Relaxed structures: TiNbWRu

In TiNbWRu, every Ru atom was replaced by Cu or Ag. Each began in the structure of TiNbWRu, and the atoms and the lattice relaxed within its symmetry.

TiNbWRu (Pmmm), relaxed in AM05 (VASP):
{"group": "Pmmm", "cell": {"a": 3.123, "b": 4.403, "c": 4.464}, "sites": [["Nb", "1a", 0, 0, 0], ["Ru", "1d", 0.5, 0, 0.5], ["Ti", "1g", 0, 0.5, 0.5], ["W", "1f", 0.5, 0.5, 0]]}

TiNbWRu (Pmmm), relaxed in TM (VASP):
{"group": "Pmmm", "cell": {"a": 3.14, "b": 4.434, "c": 4.496}, "sites": [["Nb", "1a", 0, 0, 0], ["Ru", "1d", 0.5, 0, 0.5], ["Ti", "1g", 0, 0.5, 0.5], ["W", "1f", 0.5, 0.5, 0]]}

TiNbWRu (Pmmm), relaxed in rev-vdW-DF2 (CP2K):
{"group": "Pmmm", "cell": {"a": 3.152, "b": 4.442, "c": 4.509}, "sites": [["Nb", "1a", 0, 0, 0], ["Ru", "1d", 0.5, 0, 0.5], ["Ti", "1g", 0, 0.5, 0.5], ["W", "1f", 0.5, 0.5, 0]]}

TiNbWCu (Pmmm), relaxed in PBEsol (our DFT code):
{"group": "Pmmm", "cell": {"a": 3.222, "b": 4.309, "c": 4.384}, "sites": [["Cu", "1d", 0.5, 0, 0.5], ["Nb", "1a", 0, 0, 0], ["Ti", "1g", 0, 0.5, 0.5], ["W", "1f", 0.5, 0.5, 0]]}

TiNbWCu (Pmmm), relaxed in AM05 (VASP):
{"group": "Pmmm", "cell": {"a": 3.218, "b": 4.31, "c": 4.382}, "sites": [["Cu", "1d", 0.5, 0, 0.5], ["Nb", "1a", 0, 0, 0], ["Ti", "1g", 0, 0.5, 0.5], ["W", "1f", 0.5, 0.5, 0]]}

TiNbWCu (Pmmm), relaxed in TM (VASP):
{"group": "Pmmm", "cell": {"a": 3.234, "b": 4.325, "c": 4.41}, "sites": [["Cu", "1d", 0.5, 0, 0.5], ["Nb", "1a", 0, 0, 0], ["Ti", "1g", 0, 0.5, 0.5], ["W", "1f", 0.5, 0.5, 0]]}

TiNbWCu (Pmmm), relaxed in r2SCAN+SOC (our DFT code):
{"group": "Pmmm", "cell": {"a": 3.237, "b": 4.334, "c": 4.434}, "sites": [["Cu", "1d", 0.5, 0, 0.5], ["Nb", "1a", 0, 0, 0], ["Ti", "1g", 0, 0.5, 0.5], ["W", "1f", 0.5, 0.5, 0]]}

TiNbWCu (Pmmm), relaxed in rev-vdW-DF2 (CP2K):
{"group": "Pmmm", "cell": {"a": 3.245, "b": 4.352, "c": 4.428}, "sites": [["Cu", "1d", 0.5, 0, 0.5], ["Nb", "1a", 0, 0, 0], ["Ti", "1g", 0, 0.5, 0.5], ["W", "1f", 0.5, 0.5, 0]]}

TiNbWAg (Pmmm), relaxed in PBEsol (our DFT code):
{"group": "Pmmm", "cell": {"a": 3.271, "b": 4.391, "c": 4.551}, "sites": [["Ag", "1d", 0.5, 0, 0.5], ["Nb", "1a", 0, 0, 0], ["Ti", "1g", 0, 0.5, 0.5], ["W", "1f", 0.5, 0.5, 0]]}

TiNbWAg (Pmmm), relaxed in AM05 (VASP):
{"group": "Pmmm", "cell": {"a": 3.269, "b": 4.386, "c": 4.546}, "sites": [["Ag", "1d", 0.5, 0, 0.5], ["Nb", "1a", 0, 0, 0], ["Ti", "1g", 0, 0.5, 0.5], ["W", "1f", 0.5, 0.5, 0]]}

TiNbWAg (Pmmm), relaxed in TM (VASP):
{"group": "Pmmm", "cell": {"a": 3.282, "b": 4.418, "c": 4.575}, "sites": [["Ag", "1d", 0.5, 0, 0.5], ["Nb", "1a", 0, 0, 0], ["Ti", "1g", 0, 0.5, 0.5], ["W", "1f", 0.5, 0.5, 0]]}

TiNbWAg (Pmmm), relaxed in r2SCAN+SOC (our DFT code):
{"group": "Pmmm", "cell": {"a": 3.287, "b": 4.422, "c": 4.604}, "sites": [["Ag", "1d", 0.5, 0, 0.5], ["Nb", "1a", 0, 0, 0], ["Ti", "1g", 0, 0.5, 0.5], ["W", "1f", 0.5, 0.5, 0]]}

TiNbWAg (Pmmm), relaxed in rev-vdW-DF2 (CP2K):
{"group": "Pmmm", "cell": {"a": 3.284, "b": 4.439, "c": 4.605}, "sites": [["Ag", "1d", 0.5, 0, 0.5], ["Nb", "1a", 0, 0, 0], ["Ti", "1g", 0, 0.5, 0.5], ["W", "1f", 0.5, 0.5, 0]]}

TiNbWAg (Pmmm), held on the lattice of TiNbWRu, relaxed in r2SCAN (our DFT code):
{"group": "Pmmm", "cell": {"a": 3.144, "b": 4.433, "c": 4.509}, "sites": [["Ag", "1d", 0.5, 0, 0.5], ["Nb", "1a", 0, 0, 0], ["Ti", "1g", 0, 0.5, 0.5], ["W", "1f", 0.5, 0.5, 0]]}

TiNbWAg (Pmmm), held on the lattice of TiNbWRu, relaxed in PBEsol (our DFT code):
{"group": "Pmmm", "cell": {"a": 3.125, "b": 4.409, "c": 4.468}, "sites": [["Ag", "1d", 0.5, 0, 0.5], ["Nb", "1a", 0, 0, 0], ["Ti", "1g", 0, 0.5, 0.5], ["W", "1f", 0.5, 0.5, 0]]}

TiNbWAg (Pmmm), held on the lattice of TiNbWRu, relaxed in AM05 (VASP):
{"group": "Pmmm", "cell": {"a": 3.123, "b": 4.403, "c": 4.464}, "sites": [["Ag", "1d", 0.5, 0, 0.5], ["Nb", "1a", 0, 0, 0], ["Ti", "1g", 0, 0.5, 0.5], ["W", "1f", 0.5, 0.5, 0]]}

TiNbWAg (Pmmm), held on the lattice of TiNbWRu, relaxed in TM (VASP):
{"group": "Pmmm", "cell": {"a": 3.139, "b": 4.433, "c": 4.496}, "sites": [["Ag", "1d", 0.5, 0, 0.5], ["Nb", "1a", 0, 0, 0], ["Ti", "1g", 0, 0.5, 0.5], ["W", "1f", 0.5, 0.5, 0]]}

TiNbWAg (Pmmm), held on the lattice of TiNbWRu, relaxed in r2SCAN+SOC (our DFT code):
{"group": "Pmmm", "cell": {"a": 3.143, "b": 4.435, "c": 4.511}, "sites": [["Ag", "1d", 0.5, 0, 0.5], ["Nb", "1a", 0, 0, 0], ["Ti", "1g", 0, 0.5, 0.5], ["W", "1f", 0.5, 0.5, 0]]}

TiNbWAg (Pmmm), held on the lattice of TiNbWRu, relaxed in rev-vdW-DF2 (CP2K):
{"group": "Pmmm", "cell": {"a": 3.152, "b": 4.442, "c": 4.509}, "sites": [["Ag", "1d", 0.5, 0, 0.5], ["Nb", "1a", 0, 0, 0], ["Ti", "1g", 0, 0.5, 0.5], ["W", "1f", 0.5, 0.5, 0]]}
